Relaxed structures: MoVS3Se

In MoVS3Se, one Mo atom in 4 (next to 4 S and 2 Se) was replaced by Nb, Sb or Ta. All runs used one cell of 24 atoms, in which the atoms and the lattice relaxed.

MoVS3Se (P1), relaxed in r2SCAN+D3(BJ):
24
Lattice="0.0008 6.4021 0.0002 1.1465 3.201 -5.4382 -11.4056 -1.6021 -5.1417" pbc="T T T"
S -8.927 3.2 -9.374
S -8.927 6.401 -9.374
Mo -7.697 1.599 -8.091
Mo -7.697 4.8 -8.091
S -3.069 4.801 -7.333
S -3.069 8.002 -7.333
S -9.533 1.599 -6.578
S -9.533 4.8 -6.578
S -6.621 1.599 -5.967
S -6.621 4.8 -5.967
V -8.257 -0.001 -5.447
V -8.257 3.2 -5.447
Mo -2.068 4.801 -5.164
Mo -2.067 8.002 -5.164
S -3.743 3.201 -4.565
S -3.742 6.402 -4.565
S -0.779 3.201 -3.935
S -0.779 6.402 -3.935
Se -7.011 -0.001 -3.28
Se -7.011 3.2 -3.28
V -2.635 3.201 -2.489
V -2.634 6.402 -2.488
Se -1.212 1.6 -1.256
Se -1.211 4.801 -1.256

MoVS3Se (P1), relaxed in rVV10:
24
Lattice="0.0009 6.4999 0.0002 1.1701 3.25 -5.5182 -11.5157 -1.6267 -5.191" pbc="T T T"
S -9.011 3.249 -9.486
S -9.011 6.499 -9.485
Mo -7.765 1.624 -8.185
Mo -7.765 4.874 -8.185
S -9.629 1.624 -6.65
S -9.628 4.874 -6.65
S -6.678 1.624 -6.026
S -6.678 4.874 -6.026
V -8.339 -0.001 -5.495
V -8.339 3.249 -5.495
Mo -2.081 4.875 -5.238
Mo -2.08 8.125 -5.238
S -3.783 3.25 -4.639
S -3.782 6.5 -4.639
S -0.771 3.249 -3.993
S -0.77 6.499 -3.993
Se -7.063 -0.002 -3.294
Se -7.063 3.248 -3.294
V -2.657 3.25 -2.535
V -2.656 6.5 -2.535
S -4.258 1.625 -1.925
S -4.257 4.875 -1.924
Se -1.207 1.624 -1.271
Se -1.206 4.874 -1.271

Nb substituting for Mo (next to 4 S and 2 Se) in MoVS3Se (P1), 1 in 4, spin-polarized, relaxed in r2SCAN+D3(BJ):
24
Lattice="-0.0001 6.4477 0 1.1528 3.2239 -5.4846 -11.4453 -1.6117 -5.1795" pbc="T T T"
S -8.977 3.26 -9.461
S -8.977 6.412 -9.461
Nb -7.735 1.612 -8.175
Mo -7.711 4.836 -8.156
S -3.074 4.836 -7.384
S -3.075 8.06 -7.386
S -9.585 1.612 -6.618
S -9.554 4.836 -6.649
S -6.635 1.612 -6.002
S -6.645 4.836 -6.027
V -8.288 -0.001 -5.466
V -8.288 3.225 -5.466
Mo -2.072 4.836 -5.206
Mo -2.073 8.06 -5.206
S -3.741 3.224 -4.605
S -3.741 6.448 -4.605
S -0.791 3.224 -3.978
S -0.791 6.448 -3.978
Se -7.012 0.022 -3.305
Se -7.012 3.202 -3.305
V -2.643 3.224 -2.501
V -2.643 6.448 -2.502
Se -1.223 1.611 -1.264
Se -1.224 4.837 -1.264

Nb substituting for Mo (next to 4 S and 2 Se) in MoVS3Se (P1), 1 in 4, spin-polarized, relaxed in rVV10:
24
Lattice="0.0009 6.5411 0.0002 1.1825 3.2706 -5.5463 -11.5163 -1.637 -5.1918" pbc="T T T"
S -9.014 3.298 -9.539
S -9.013 6.511 -9.539
Nb -7.771 1.634 -8.225
Mo -7.748 4.904 -8.211
S -9.648 1.634 -6.655
S -9.619 4.904 -6.675
S -6.663 1.633 -6.022
S -6.677 4.904 -6.042
V -8.341 0.004 -5.497
V -8.34 3.263 -5.497
Mo -2.071 4.906 -5.252
Mo -2.072 8.177 -5.253
S -3.769 3.271 -4.651
S -3.768 6.541 -4.651
S -0.771 3.27 -4.003
S -0.769 6.541 -4.004
Se -7.042 0.017 -3.303
Se -7.042 3.25 -3.302
V -2.654 3.271 -2.535
V -2.653 6.541 -2.535
S -4.247 1.635 -1.92
S -4.248 4.906 -1.922
Se -1.21 1.635 -1.265
Se -1.21 4.906 -1.265

Sb substituting for Mo (next to 4 S and 2 Se) in MoVS3Se (P1), 1 in 4, relaxed in r2SCAN+D3(BJ):
24
Lattice="0 6.5299 0 1.1666 3.265 -5.5469 -11.4144 -1.6325 -5.2028" pbc="T T T"
S -8.945 3.366 -9.616
S -8.945 6.429 -9.616
Mo -7.646 4.898 -8.297
Sb -7.749 1.633 -8.226
S -3.041 4.898 -7.44
S -3.04 8.162 -7.443
S -9.465 4.898 -6.695
S -9.613 1.633 -6.587
S -6.634 4.898 -6.097
S -6.59 1.633 -5.96
V -8.246 0.054 -5.477
V -8.246 3.211 -5.477
Mo -2.063 4.897 -5.245
Mo -2.067 8.162 -5.244
S -3.72 3.267 -4.623
S -3.721 6.527 -4.625
S -0.802 3.264 -4
S -0.802 6.53 -4
Se -6.937 0.093 -3.391
Se -6.937 3.172 -3.39
V -2.641 3.264 -2.509
V -2.646 6.53 -2.511
Se -1.239 1.628 -1.265
Se -1.241 4.901 -1.265

Sb substituting for Mo (next to 4 S and 2 Se) in MoVS3Se (P1), 1 in 4, relaxed in rVV10:
24
Lattice="0.0001 6.6292 0.0002 1.1939 3.3145 -5.6438 -11.5009 -1.6577 -5.2557" pbc="T T T"
S -9.006 3.436 -9.767
S -9.006 6.507 -9.768
Mo -7.687 4.972 -8.398
Sb -7.842 1.657 -8.335
S -3.046 4.973 -7.561
S -3.049 8.285 -7.565
S -9.536 4.972 -6.782
S -9.709 1.657 -6.65
S -6.658 4.972 -6.169
S -6.629 1.657 -6.025
V -8.298 0.048 -5.546
V -8.298 3.266 -5.546
Mo -2.066 4.971 -5.325
Mo -2.071 8.287 -5.326
S -3.748 3.318 -4.699
S -3.75 6.626 -4.702
S -0.785 3.313 -4.062
S -0.789 6.63 -4.062
Se -6.963 0.102 -3.421
Se -6.962 3.211 -3.421
V -2.656 3.314 -2.554
V -2.665 6.629 -2.557
Se -1.23 1.651 -1.278
Se -1.233 4.978 -1.277

Ta substituting for Mo (next to 4 S and 2 Se) in MoVS3Se (P1), 1 in 4, spin-polarized, relaxed in r2SCAN+D3(BJ):
24
Lattice="-0.0001 6.4498 0 1.152 3.2249 -5.4839 -11.4576 -1.6122 -5.183" pbc="T T T"
S -8.985 3.255 -9.459
S -8.985 6.42 -9.459
Ta -7.746 1.612 -8.181
Mo -7.717 4.838 -8.155
S -3.08 4.838 -7.381
S -3.081 8.062 -7.383
S -9.564 4.837 -6.653
S -9.592 1.613 -6.632
S -6.643 1.613 -6.018
S -6.649 4.837 -6.03
V -8.294 -0.006 -5.473
V -8.294 3.231 -5.473
Mo -2.078 4.837 -5.203
Mo -2.079 8.063 -5.204
S -3.746 3.225 -4.603
S -3.746 6.45 -4.603
S -0.797 3.225 -3.976
S -0.797 6.45 -3.976
Se -7.022 0.019 -3.309
Se -7.022 3.206 -3.309
V -2.648 3.225 -2.499
V -2.649 6.45 -2.499
Se -1.227 1.612 -1.263
Se -1.228 4.838 -1.263

Ta substituting for Mo (next to 4 S and 2 Se) in MoVS3Se (P1), 1 in 4, spin-polarized, relaxed in rVV10:
24
Lattice="0.0007 6.5447 0.0001 1.1835 3.2723 -5.5457 -11.5191 -1.6375 -5.1896" pbc="T T T"
S -9.002 3.297 -9.534
S -9.001 6.518 -9.534
Ta -7.778 1.635 -8.215
Mo -7.752 4.908 -8.18
S -9.649 1.635 -6.659
S -9.635 4.908 -6.668
S -6.658 1.635 -6.031
S -6.66 4.907 -6.031
V -8.331 -0.009 -5.521
V -8.331 3.279 -5.521
Mo -2.075 8.181 -5.25
Mo -2.075 4.908 -5.249
S -3.772 3.272 -4.649
S -3.771 6.545 -4.648
S -0.774 3.272 -4.001
S -0.773 6.545 -4.001
Se -7.054 0.018 -3.303
Se -7.054 3.252 -3.303
V -2.658 3.273 -2.534
V -2.657 6.544 -2.534
S -4.25 1.636 -1.918
S -4.251 4.909 -1.92
Se -1.214 1.636 -1.263
Se -1.214 4.908 -1.263
